Mg4NAsCl2 (I-4m2)

Mg4NAsCl2 was built from Mg4NPCl2 (I-4m2; itself made from Mg2NF by substitution) by replacing P by As.

The geometry is from PBEsol (VASP, 520 eV cutoff) under symmetry constraints. Single-point runs followed with the hybrid HSE06@PBE (GPAW) and r2SCAN+D3(BJ) (VASP). Values from the machine-learned potential PET-OMAD-S follow a separate relaxation.

Computing times, on virtual CPUs of a shared server
Method | k-points | One run
PBEsol (VASP) | 6×6×6 | not given
r2SCAN+D3(BJ) (VASP) | 6×6×6 | not given
HSE06@PBE (GPAW) | 3×3×3 | 4.2 min on 2 CPUs
PET-OMAD-S | n/a | under 1 s on 1 CPU
One run is the wall time to compute the 8-atom cell from scratch, at fixed geometry with those k-points, plus any analysis of its bands, orbitals and charges, which differs between methods.

A machine-learned potential finds that this structure, once disturbed, distorts and gains at least 59 meV per atom.

data_Mg4NAsCl2
_symmetry_space_group_name_H-M 'I-4m2'
_symmetry_Int_Tables_number 119
_cell_length_a 4.969
_cell_length_b 4.969
_cell_length_c 11.4
_cell_angle_alpha 90
_cell_angle_beta 90
_cell_angle_gamma 90
loop_
_atom_site_label
_atom_site_fract_x
_atom_site_fract_y
_atom_site_fract_z
N1 0.5 0 0.25
Mg1 0 0 0.2296
Mg2 0.5 0 0.0711
As1 0 0 0
Cl1 0 0 0.5
Cl2 0 0.5 0.25

Property | Method and value
Band gap (eV) | PBEsol gives 1.18, HSE06@PBE gives 2.17, r2SCAN+D3(BJ) gives 1.86
Formation energy (eV/atom) | PBEsol gives −1.006, PET-OMAD-S gives −1.002
Volume per atom (Å³) | PBEsol gives 17.59, PET-OMAD-S gives 17.57
Harmonic-mean electron mass (m_e) | PBEsol gives 0.203, r2SCAN+D3(BJ) gives 0.245

In PBEsol the gap is indirect.

At 0 K, PET-OMAD-S finds it unstable, with imaginary vibration at the zone centre (down to 177i cm⁻¹).